Relaxed structures: HfZr7

Biaxial strain was applied to HfZr7 in the (100) plane. Positive strain is tensile. The atoms and the rest of the lattice relaxed, so that the only stress is the imposed one.

HfZr7 (Immm), -1.2% biaxial strain in the (100) plane, relaxed in r2SCAN (VASP):
{"group": "Immm", "cell": {"a": 3.156, "b": 9.801, "c": 11.724}, "sites": [["Hf", "2a", 0, 0, 0], ["Zr", "2d", 0, 0.5, 0], ["Zr", "4j", 0, 0.5, 0.2566], ["Zr", "8l", 0, 0.2427, 0.3742]]}

HfZr7 (Immm), -1.2% biaxial strain in the (100) plane, relaxed in PBEsol (VASP):
{"group": "Immm", "cell": {"a": 3.115, "b": 9.674, "c": 11.57}, "sites": [["Hf", "2a", 0, 0, 0], ["Zr", "2d", 0, 0.5, 0], ["Zr", "4j", 0, 0.5, 0.2554], ["Zr", "8l", 0, 0.2438, 0.3746]]}

HfZr7 (Immm), +1.2% biaxial strain in the (100) plane, relaxed in r2SCAN (VASP):
{"group": "Immm", "cell": {"a": 3.12, "b": 10.039, "c": 12.008}, "sites": [["Hf", "2a", 0, 0, 0], ["Zr", "2d", 0, 0.5, 0], ["Zr", "4j", 0, 0.5, 0.2565], ["Zr", "8l", 0, 0.2421, 0.3739]]}

HfZr7 (Immm), +1.2% biaxial strain in the (100) plane, relaxed in PBEsol (VASP):
{"group": "Immm", "cell": {"a": 3.073, "b": 9.909, "c": 11.851}, "sites": [["Hf", "2a", 0, 0, 0], ["Zr", "2d", 0, 0.5, 0], ["Zr", "4j", 0, 0.5, 0.2558], ["Zr", "8l", 0, 0.2432, 0.3744]]}

HfZr7 (Immm), +2.4% biaxial strain in the (100) plane, relaxed in r2SCAN (VASP):
{"group": "Immm", "cell": {"a": 3.104, "b": 10.158, "c": 12.151}, "sites": [["Hf", "2a", 0, 0, 0], ["Zr", "2d", 0, 0.5, 0], ["Zr", "4j", 0, 0.5, 0.2562], ["Zr", "8l", 0, 0.2417, 0.3738]]}

HfZr7 (Immm), +2.4% biaxial strain in the (100) plane, relaxed in PBEsol (VASP):
{"group": "Immm", "cell": {"a": 3.053, "b": 10.026, "c": 11.992}, "sites": [["Hf", "2a", 0, 0, 0], ["Zr", "2d", 0, 0.5, 0], ["Zr", "4j", 0, 0.5, 0.2557], ["Zr", "8l", 0, 0.2429, 0.3743]]}

HfZr7 (Immm), +2.4% biaxial strain in the (100) plane, other dimensions held, relaxed in r2SCAN (VASP):
{"group": "Immm", "cell": {"a": 3.137, "b": 10.158, "c": 12.151}, "sites": [["Hf", "2a", 0, 0, 0], ["Zr", "2d", 0, 0.5, 0], ["Zr", "4j", 0, 0.5, 0.2565], ["Zr", "8l", 0, 0.2412, 0.3736]]}

HfZr7 (Immm), +2.4% biaxial strain in the (100) plane, other dimensions held, relaxed in PBEsol (VASP):
{"group": "Immm", "cell": {"a": 3.093, "b": 10.026, "c": 11.992}, "sites": [["Hf", "2a", 0, 0, 0], ["Zr", "2d", 0, 0.5, 0], ["Zr", "4j", 0, 0.5, 0.2561], ["Zr", "8l", 0, 0.2423, 0.3742]]}
